Crystal record: PtSn2Nb2S10 (P-3m1)

PtSn2Nb2S10 was modelled from PtSn2V2S10 (P-3m1; itself made from SnS2 by substitution) by replacing V by Nb.

Method
We optimised the atoms and lattice with plane-wave rev-vdW-DF2 in VASP, keeping the symmetry. We then ran the hybrid HSE06+D3(BJ) (VASP) on the result. For comparison we relaxed it with r2SCAN+D3(BJ) (GPAW).

Computing times, on virtual CPUs of a shared Intel Xeon server
Method | k-points | One run
rev-vdW-DF2 (VASP) | 11×11×1 | not given
r2SCAN+D3(BJ) (GPAW) | 11×11×1 | 3.1 min on 8 CPUs
HSE06+D3(BJ) (VASP) | 10×10×1 | not given
PBEsol+DMFT (w2dynamics) | 12×12×1 | not given
One run is the wall time to compute the 15-atom cell from scratch, at fixed geometry with those k-points, plus any analysis of its bands, orbitals and charges, which differs between methods. HSE06+D3(BJ) (VASP) takes its exact exchange from every second k-point along each axis. DMFT's k-points and times are for primitive cells, which can have fewer atoms, and one run covers its bands and all the iterations of its loop.

The formation energy's elemental references include the S8 molecule. HSE06+D3(BJ) tends to make a metal's bands too wide and its moments too large, so a GGA is often nearer to measurement. The density of states is a broadened average over interpolated bands, and can be 20% or more from the value at the Fermi level itself.

Structure
The crystal is trigonal, P-3m1 (No. 164), with a = 3.534 Å, c = 28.648 Å. Its sites are S 2d (2/3, 1/3, 0.0484), 2d (1/3, 2/3, 0.1509), 2d (2/3, 1/3, 0.2491), 2d (1/3, 2/3, 0.3564), 2d (2/3, 1/3, 0.4563); Nb 2c (0, 0, 0.0997); Sn 2c (0, 0, 0.3027); Pt 1b (0, 0, 1/2).

Properties
Formation energy (eV/atom): rev-vdW-DF2 gives −0.736, r2SCAN+D3(BJ) gives −0.819
Volume per atom (Å³): rev-vdW-DF2 gives 20.66, r2SCAN+D3(BJ) gives 20.71
Density of states within 0.4 eV of E_F (states/eV per atom): rev-vdW-DF2 gives 0.28, HSE06+D3(BJ) gives 0.20, r2SCAN+D3(BJ) gives 0.26

It has no band gap in rev-vdW-DF2, and the states at the Fermi level are mainly Nb d. It has none in HSE06+D3(BJ) either. Dynamical mean-field theory (PBEsol+DMFT in w2dynamics; U = 3 eV and J = 0.48 eV on Nb d; a static U of 3 eV on S p) describes the paramagnet at 600 K. Such results depend on U and J, and some true Mott insulators stay metals. The paramagnet is a Fermi liquid. It has a mass enhancement of 1.2 and no large unscreened d moment.